Relaxed structures: Cs2CuNbSe4

Hydrostatic pressure was applied to Cs2CuNbSe4. The atoms and the lattice relaxed at each pressure.

Cs2CuNbSe4 (Fddd), at 0.5 GPa, relaxed in PBEsol:
{"group": "Fddd", "origin": 2, "cell": {"a": 5.706, "b": 14.261, "c": 24.829}, "sites": [["Cs", "16g", 0.125, 0.125, 0.4458], ["Cu", "8a", 0.125, 0.125, 0.125], ["Nb", "8b", 0.125, 0.125, 0.625], ["Se", "32h", 0.1238, 0.2785, 0.9303]]}

Cs2CuNbSe4 (Fddd), at 1 GPa, relaxed in PBEsol:
{"group": "Fddd", "origin": 2, "cell": {"a": 5.696, "b": 14.085, "c": 24.56}, "sites": [["Cs", "16g", 0.125, 0.125, 0.4455], ["Cu", "8a", 0.125, 0.125, 0.125], ["Nb", "8b", 0.125, 0.125, 0.625], ["Se", "32h", 0.1242, 0.2776, 0.9309]]}

Cs2CuNbSe4 (Fddd), at 1.5 GPa, relaxed in PBEsol:
{"group": "Fddd", "origin": 2, "cell": {"a": 5.686, "b": 13.924, "c": 24.336}, "sites": [["Cs", "16g", 0.125, 0.125, 0.4453], ["Cu", "8a", 0.125, 0.125, 0.125], ["Nb", "8b", 0.125, 0.125, 0.625], ["Se", "32h", 0.1245, 0.2767, 0.9315]]}
